Relaxed structures: Na2HgO2

In Na2HgO2, every O atom was replaced by S or Se. Each began in the structure of Na2HgO2, and the atoms and the lattice relaxed within its symmetry.

Na2HgO2 (I4/mmm), relaxed in r2SCAN (VASP):
{"group": "I4/mmm", "cell": {"a": 3.381, "c": 13.353}, "sites": [["Hg", "2a", 0, 0, 0], ["Na", "4e", 0, 0, 0.322], ["O", "4e", 0, 0, 0.1495]]}

Na2HgS2 (I4/mmm), relaxed in PBEsol (VASP):
{"group": "I4/mmm", "cell": {"a": 4.05, "c": 15.63}, "sites": [["Hg", "2a", 0, 0, 0], ["Na", "4e", 0, 0, 0.3328], ["S", "4e", 0, 0, 0.1477]]}

Na2HgS2 (I4/mmm), relaxed in PBE (CP2K):
{"group": "I4/mmm", "cell": {"a": 4.114, "c": 15.915}, "sites": [["Hg", "2a", 0, 0, 0], ["Na", "4e", 0, 0, 0.3328], ["S", "4e", 0, 0, 0.1471]]}

Na2HgSe2 (I4/mmm), relaxed in r2SCAN (VASP):
{"group": "I4/mmm", "cell": {"a": 4.238, "c": 16.374}, "sites": [["Hg", "2a", 0, 0, 0], ["Na", "4e", 0, 0, 0.3338], ["Se", "4e", 0, 0, 0.1489]]}

Na2HgSe2 (I4/mmm), relaxed in PBE (CP2K):
{"group": "I4/mmm", "cell": {"a": 4.3, "c": 16.698}, "sites": [["Hg", "2a", 0, 0, 0], ["Na", "4e", 0, 0, 0.3401], ["Se", "4e", 0, 0, 0.1483]]}
